Relaxed structures: AgAlO2

In AgAlO2, every Ag atom was replaced by Li or Na. Each began in the structure of AgAlO2, and the atoms and the lattice relaxed within its symmetry.

AgAlO2 (P63/mmc), relaxed in PBEsol+D3 (GPAW):
{"group": "P6_3/mmc", "cell": {"a": 2.867, "c": 12.188}, "sites": [["Ag", "2c", "1/3", "2/3", 0.25], ["Al", "2a", 0, 0, 0], ["O", "4f", "1/3", "2/3", 0.0792]]}

AgAlO2 (P63/mmc), relaxed in MS-PBEl (VASP):
{"group": "P6_3/mmc", "cell": {"a": 2.903, "c": 12.293}, "sites": [["Ag", "2c", "1/3", "2/3", 0.25], ["Al", "2a", 0, 0, 0], ["O", "4f", "1/3", "2/3", 0.0779]]}

AgAlO2 (P63/mmc), relaxed in MS2 (GPAW):
{"group": "P6_3/mmc", "cell": {"a": 2.883, "c": 12.263}, "sites": [["Ag", "2c", "1/3", "2/3", 0.25], ["Al", "2a", 0, 0, 0], ["O", "4f", "1/3", "2/3", 0.0783]]}

LiAlO2 (P63/mmc), unstable to distortion according to a learned potential, relaxed in HSE06 (VASP):
{"group": "P6_3/mmc", "cell": {"a": 2.862, "c": 10.905}, "sites": [["Al", "2a", 0, 0, 0], ["Li", "2c", "1/3", "2/3", 0.25], ["O", "4f", "1/3", "2/3", 0.0898]]}

LiAlO2 (P63/mmc), unstable to distortion according to a learned potential, relaxed in r2SCAN (VASP):
{"group": "P6_3/mmc", "cell": {"a": 2.863, "c": 10.942}, "sites": [["Al", "2a", 0, 0, 0], ["Li", "2c", "1/3", "2/3", 0.25], ["O", "4f", "1/3", "2/3", 0.0893]]}

LiAlO2 (P63/mmc), unstable to distortion according to a learned potential, relaxed in PBEsol+D3 (GPAW):
{"group": "P6_3/mmc", "cell": {"a": 2.862, "c": 11.041}, "sites": [["Al", "2a", 0, 0, 0], ["Li", "2c", "1/3", "2/3", 0.25], ["O", "4f", "1/3", "2/3", 0.0896]]}

LiAlO2 (P63/mmc), unstable to distortion according to a learned potential, relaxed in MS-PBEl (VASP):
{"group": "P6_3/mmc", "cell": {"a": 2.883, "c": 10.969}, "sites": [["Al", "2a", 0, 0, 0], ["Li", "2c", "1/3", "2/3", 0.25], ["O", "4f", "1/3", "2/3", 0.0899]]}

LiAlO2 (P63/mmc), unstable to distortion according to a learned potential, relaxed in MS2 (GPAW):
{"group": "P6_3/mmc", "cell": {"a": 2.874, "c": 11.027}, "sites": [["Al", "2a", 0, 0, 0], ["Li", "2c", "1/3", "2/3", 0.25], ["O", "4f", "1/3", "2/3", 0.0893]]}

LiAlO2 (P63/mmc), unstable to distortion according to a learned potential, relaxed in WC (SIESTA):
{"group": "P6_3/mmc", "cell": {"a": 2.886, "c": 11.055}, "sites": [["Al", "2a", 0, 0, 0], ["Li", "2c", "1/3", "2/3", 0.25], ["O", "4f", "1/3", "2/3", 0.0895]]}

NaAlO2 (P63/mmc), unstable to distortion according to a learned potential, relaxed in HSE06 (VASP):
{"group": "P6_3/mmc", "cell": {"a": 2.895, "c": 12.201}, "sites": [["Al", "2a", 0, 0, 0], ["Na", "2c", "1/3", "2/3", 0.25], ["O", "4f", "1/3", "2/3", 0.0797]]}

NaAlO2 (P63/mmc), unstable to distortion according to a learned potential, relaxed in r2SCAN (VASP):
{"group": "P6_3/mmc", "cell": {"a": 2.896, "c": 12.211}, "sites": [["Al", "2a", 0, 0, 0], ["Na", "2c", "1/3", "2/3", 0.25], ["O", "4f", "1/3", "2/3", 0.0795]]}

NaAlO2 (P63/mmc), unstable to distortion according to a learned potential, relaxed in PBEsol+D3 (GPAW):
{"group": "P6_3/mmc", "cell": {"a": 2.889, "c": 12.227}, "sites": [["Al", "2a", 0, 0, 0], ["Na", "2c", "1/3", "2/3", 0.25], ["O", "4f", "1/3", "2/3", 0.0803]]}

NaAlO2 (P63/mmc), unstable to distortion according to a learned potential, relaxed in MS-PBEl (VASP):
{"group": "P6_3/mmc", "cell": {"a": 2.924, "c": 12.304}, "sites": [["Al", "2a", 0, 0, 0], ["Na", "2c", "1/3", "2/3", 0.25], ["O", "4f", "1/3", "2/3", 0.0795]]}

NaAlO2 (P63/mmc), unstable to distortion according to a learned potential, relaxed in MS2 (GPAW):
{"group": "P6_3/mmc", "cell": {"a": 2.907, "c": 12.263}, "sites": [["Al", "2a", 0, 0, 0], ["Na", "2c", "1/3", "2/3", 0.25], ["O", "4f", "1/3", "2/3", 0.0796]]}

NaAlO2 (P63/mmc), unstable to distortion according to a learned potential, relaxed in WC (SIESTA):
{"group": "P6_3/mmc", "cell": {"a": 2.923, "c": 12.282}, "sites": [["Al", "2a", 0, 0, 0], ["Na", "2c", "1/3", "2/3", 0.25], ["O", "4f", "1/3", "2/3", 0.0797]]}

NaAlO2 (P63/mmc), held on the lattice of AgAlO2, relaxed in HSE06 (VASP):
{"group": "P6_3/mmc", "cell": {"a": 2.889, "c": 12.218}, "sites": [["Al", "2a", 0, 0, 0], ["Na", "2c", "1/3", "2/3", 0.25], ["O", "4f", "1/3", "2/3", 0.0798]]}

NaAlO2 (P63/mmc), held on the lattice of AgAlO2, relaxed in r2SCAN (VASP):
{"group": "P6_3/mmc", "cell": {"a": 2.879, "c": 12.253}, "sites": [["Al", "2a", 0, 0, 0], ["Na", "2c", "1/3", "2/3", 0.25], ["O", "4f", "1/3", "2/3", 0.0797]]}

NaAlO2 (P63/mmc), held on the lattice of AgAlO2, relaxed in PBEsol+D3 (GPAW):
{"group": "P6_3/mmc", "cell": {"a": 2.867, "c": 12.188}, "sites": [["Al", "2a", 0, 0, 0], ["Na", "2c", "1/3", "2/3", 0.25], ["O", "4f", "1/3", "2/3", 0.0808]]}

NaAlO2 (P63/mmc), held on the lattice of AgAlO2, relaxed in MS-PBEl (VASP):
{"group": "P6_3/mmc", "cell": {"a": 2.903, "c": 12.292}, "sites": [["Al", "2a", 0, 0, 0], ["Na", "2c", "1/3", "2/3", 0.25], ["O", "4f", "1/3", "2/3", 0.0799]]}

NaAlO2 (P63/mmc), held on the lattice of AgAlO2, relaxed in MS2 (GPAW):
{"group": "P6_3/mmc", "cell": {"a": 2.883, "c": 12.263}, "sites": [["Al", "2a", 0, 0, 0], ["Na", "2c", "1/3", "2/3", 0.25], ["O", "4f", "1/3", "2/3", 0.0801]]}

NaAlO2 (P63/mmc), held on the lattice of AgAlO2, relaxed in WC (SIESTA):
{"group": "P6_3/mmc", "cell": {"a": 2.891, "c": 12.266}, "sites": [["Al", "2a", 0, 0, 0], ["Na", "2c", "1/3", "2/3", 0.25], ["O", "4f", "1/3", "2/3", 0.0803]]}
